Relaxed structures: NaLi2AgI4

In NaLi2AgI4, a fraction x of the Na atoms was replaced by K. Every composition used one cell of 16 atoms with 2 of these sites, and the atoms and the lattice relaxed.

NaLi2AgI4 (Aem2), relaxed in PBEsol (our DFT code):
{"group": "Aem2", "cell": {"a": 9.267, "b": 9.34, "c": 12.871}, "sites": [["Ag", "4b", 0.5, 0, 0.0015], ["I", "4c", 0.0178, 0.25, 0.3839], ["I", "4c", 0.4799, 0.25, 0.3813], ["I", "8d", 0.2454, 0.02, 0.1185], ["Li", "4a", 0, 0, 0.4974], ["Li", "4c", 0.2474, 0.25, 0.2503], ["Na", "4c", 0.2507, 0.25, 0.7487]]}

NaLi2AgI4 (Aem2), relaxed in LDA (VASP):
{"group": "Aem2", "cell": {"a": 9.082, "b": 9.178, "c": 12.627}, "sites": [["Ag", "4b", 0.5, 0, 0.0012], ["I", "4c", 0.0169, 0.25, 0.3845], ["I", "4c", 0.4801, 0.25, 0.38], ["I", "8d", 0.2446, 0.0199, 0.1192], ["Li", "4a", 0, 0, 0.4974], ["Li", "4c", 0.2463, 0.25, 0.2504], ["Na", "4c", 0.2502, 0.25, 0.7481]]}

NaLi2AgI4 (Aem2), relaxed in HISS (our DFT code):
{"group": "Aem2", "cell": {"a": 9.395, "b": 9.442, "c": 13.035}, "sites": [["Ag", "4b", 0.5, 0, 0.0015], ["I", "4c", 0.0187, 0.25, 0.3847], ["I", "4c", 0.4814, 0.25, 0.3769], ["I", "8d", 0.2431, 0.0191, 0.1197], ["Li", "4a", 0, 0, 0.4983], ["Li", "4c", 0.2463, 0.25, 0.2501], ["Na", "4c", 0.2469, 0.25, 0.7493]]}

KNaLi4Ag2I8 (Cm), relaxed in LDA (VASP):
{"group": "Cm", "cell": {"a": 12.346, "b": 9.41, "c": 9.391, "beta": 90.51}, "sites": [["Ag", "4b", 0.2517, 0.2583, 0.7465], ["I", "2a", 0.1251, 0.5, 0.7688], ["I", "2a", 0.1291, 0.5, 0.2334], ["I", "2a", 0.147, 0, 0.7063], ["I", "2a", 0.148, 0, 0.2837], ["I", "4b", 0.3544, 0.2191, 0.0074], ["I", "4b", 0.3723, 0.2764, 0.4991], ["K", "2a", 0.0065, 0, 0.9915], ["Li", "2a", 0.0054, 0, 0.4935], ["Li", "2a", 0.4949, 0, 0.0021], ["Li", "4b", 0.2474, 0.2551, 0.2583], ["Na", "2a", 0.4923, 0, 0.4983]]}

KNaLi4Ag2I8 (Cm), relaxed in r2SCAN (our DFT code):
{"group": "Cm", "cell": {"a": 12.759, "b": 9.682, "c": 9.723, "beta": 90.73}, "sites": [["Ag", "4b", 0.2534, 0.2589, 0.7459], ["I", "2a", 0.1239, 0.5, 0.7714], ["I", "2a", 0.128, 0.5, 0.2372], ["I", "2a", 0.1437, 0, 0.2805], ["I", "2a", 0.1474, 0, 0.7042], ["I", "4b", 0.3547, 0.2208, 0.0089], ["I", "4b", 0.3732, 0.2746, 0.4978], ["K", "2a", 0.0074, 0, 0.9862], ["Li", "2a", 0.0055, 0, 0.4923], ["Li", "2a", 0.4937, 0, 0.0058], ["Li", "4b", 0.2468, 0.2534, 0.2582], ["Na", "2a", 0.4942, 0, 0.501]]}

KNaLi4Ag2I8 (Cm), relaxed in HSE06 (our DFT code):
{"group": "Cm", "cell": {"a": 12.944, "b": 9.668, "c": 9.685, "beta": 90.14}, "sites": [["Ag", "4b", 0.252, 0.2558, 0.7446], ["I", "2a", 0.125, 0.5, 0.7704], ["I", "2a", 0.1305, 0.5, 0.2337], ["I", "2a", 0.1412, 0, 0.7086], ["I", "2a", 0.1458, 0, 0.2851], ["I", "4b", 0.3554, 0.2185, 0.0069], ["I", "4b", 0.373, 0.2736, 0.4948], ["K", "2a", 0.0051, 0, 0.9969], ["Li", "2a", 0.004, 0, 0.4941], ["Li", "2a", 0.4949, 0, 0.0053], ["Li", "4b", 0.2481, 0.2526, 0.2567], ["Na", "2a", 0.4965, 0, 0.4997]]}

KNaLi4Ag2I8 (Cm), relaxed in HISS (our DFT code):
{"group": "Cm", "cell": {"a": 12.891, "b": 9.651, "c": 9.674, "beta": 90.06}, "sites": [["Ag", "4b", 0.2518, 0.2559, 0.7443], ["I", "2a", 0.1245, 0.5, 0.7701], ["I", "2a", 0.1305, 0.5, 0.2329], ["I", "2a", 0.1408, 0, 0.7094], ["I", "2a", 0.1472, 0, 0.2864], ["I", "4b", 0.3551, 0.2186, 0.0064], ["I", "4b", 0.3728, 0.2742, 0.4944], ["K", "2a", 0.0058, 0, 0.9992], ["Li", "2a", 0.0042, 0, 0.4946], ["Li", "2a", 0.4947, 0, 0.0048], ["Li", "4b", 0.2484, 0.2532, 0.2565], ["Na", "2a", 0.496, 0, 0.4992]]}

KLi2AgI4 (Aem2), relaxed in HSE06 (our DFT code):
{"group": "Aem2", "cell": {"a": 9.92, "b": 10.009, "c": 12.619}, "sites": [["Ag", "4b", 0.5, 0, 0.0021], ["I", "4c", 0.0336, 0.25, 0.3938], ["I", "4c", 0.4602, 0.25, 0.3902], ["I", "8d", 0.2442, 0.0383, 0.1093], ["K", "4c", 0.253, 0.25, 0.7473], ["Li", "4a", 0, 0, 0.4973], ["Li", "4c", 0.2447, 0.25, 0.2507]]}

KLi2AgI4 (Aem2), relaxed in HISS (our DFT code):
{"group": "Aem2", "cell": {"a": 9.917, "b": 10.009, "c": 12.525}, "sites": [["Ag", "4b", 0.5, 0, 0.0018], ["I", "4c", 0.0347, 0.25, 0.3949], ["I", "4c", 0.4609, 0.25, 0.3898], ["I", "8d", 0.2443, 0.0385, 0.109], ["K", "4c", 0.2514, 0.25, 0.7472], ["Li", "4a", 0, 0, 0.4976], ["Li", "4c", 0.245, 0.25, 0.2507]]}
